Crystal record: CoAuAl (F-43m)

This crystal was built from CoCuAl (I-4m2; itself made from Al2Cu by substitution) by replacing Cu by Au.

Method
We optimised the atoms and lattice with plane-wave r2SCAN in VASP, keeping the symmetry. We then ran PBEsol+SOC (VASP) on the result. For comparison we relaxed it with PBEsol (VASP).

Computing times, on virtual CPUs of a shared AMD EPYC server
Method | k-points | One run
r2SCAN (VASP) | 14×14×14 | not given
r2SCAN (GPAW) | 14×14×14 | 85 s on 8 CPUs
PBEsol (VASP) | 14×14×14 | not given
PBEsol+SOC (VASP) | 14×14×14 | not given
rSCAN (GPAW) | 14×14×14 | 9 min on 2 CPUs
PBEsol+DMFT (w2dynamics) | 18×18×18 | not given
One run is the wall time to compute the 3-atom cell from scratch, at fixed geometry with those k-points, plus any analysis of its bands, orbitals and charges, which differs between methods. DMFT's k-points and times are for primitive cells, which can have fewer atoms, and one run covers its bands and all the iterations of its loop.

A machine-learned potential finds that this structure, once disturbed, distorts and gains at least 45 meV per atom. r2SCAN tends to overstate a metal's moments. The Fermi velocity is from interpolated bands, which at times puts it 10 to 20% too low. The density of states is a broadened average over interpolated bands, and can be 20% or more from the value at the Fermi level itself. Bulk CoAuAl was computed with parallel spins. At its relaxed geometry under PBEsol, the lower of two antiparallel starts ends about 20 meV per magnetic atom lower, so the moment, gap and stability given are not the ground state's. That test may not hold for r2SCAN, which finds much larger moments.

Structure
The crystal is cubic, F-43m (No. 216), with a = 5.921 Å. Its sites are Al 4d (1/4, 1/4, 3/4); Co 4c (1/4, 1/4, 1/4); Au 4b (0, 0, 1/2).

Properties
Formation energy (eV/atom): r2SCAN gives 0.083, PBEsol gives 0.151
Spin moment per atom (μB): r2SCAN gives 0.62, PBEsol gives 0.46, PBEsol+SOC gives 0.49
Volume per atom (Å³): r2SCAN gives 17.30, PBEsol gives 16.62
Density of states at E_F (states/eV per atom): r2SCAN gives 0.82, PBEsol gives 1.75, PBEsol+SOC gives 1.75
Mean Fermi velocity (10⁵ m/s): r2SCAN gives 4.1, PBEsol gives 1.8

It has no band gap in r2SCAN, and the states at the Fermi level are mainly Co d. Dynamical mean-field theory (PBEsol+DMFT in w2dynamics; U = 7.3 eV and J = 0.88 eV on Co d) describes the paramagnet at 600 K. Such results depend on U and J. The paramagnet is a metal whose quasiparticles are damped, so its mass enhancement is rough. It has a mass enhancement of 3.5 and unscreened d moments of up to 1.3 μB.

Stability
At 0 K, the machine-learned potential PET-OMat-S finds it unstable against strain. In r2SCAN it is unstable against its elements.